Computed properties of Cu4Co3Pt (Cmmm)

This crystal was derived from Fe4Co3Pt (Cmmm; itself made from CoFe by substitution) by replacing Fe by Cu.

How was it computed?
PBEsol: plane-wave DFT, gave the structure

Computing times, on virtual CPUs of a shared Intel Xeon (Granite Rapids) server
Method | k-points | One run
PBEsol | 8×8×10 | 1.8 min on 6 CPUs
One run is the wall time to compute the 8-atom cell from scratch, at fixed geometry with those k-points, plus any analysis of its bands, orbitals and charges, which differs between methods.

The cell's proportions changed by 28% as it relaxed. The density of states is a broadened average over interpolated bands, and can be 20% or more from the value at the Fermi level itself. Bulk Cu4Co3Pt was computed with parallel spins. At its relaxed geometry under PBEsol, the lower of two antiparallel starts ends within 15 meV per magnetic atom, so the true order is left open.

What does the calculation predict?
Property | PBEsol
Formation energy (eV/atom) | 0.117
Spin moment per atom (μB) | 0.68
Volume per atom (Å³) | 11.59
Density of states at E_F (states/eV per atom) | 1.13

It has no band gap in PBEsol, and the states at the Fermi level are mainly Co d. The machine-learned potential MACE-MPA-0 has no result, as it relaxes the parent to another structure.

What is known of its stability?
In PBEsol it is unstable against its elements.

Where are the atoms?
data_Cu4Co3Pt
_symmetry_space_group_name_H-M 'Cmmm'
_symmetry_Int_Tables_number 65
_cell_length_a 7.065
_cell_length_b 7.479
_cell_length_c 3.511
_cell_angle_alpha 90
_cell_angle_beta 90
_cell_angle_gamma 90
loop_
_atom_site_label
_atom_site_fract_x
_atom_site_fract_y
_atom_site_fract_z
Cu1 0.25 0.25 0
Cu2 0 0.2515 0.5
Co1 0 0.5 0
Co2 0.2688 0 0.5
Pt1 0 0 0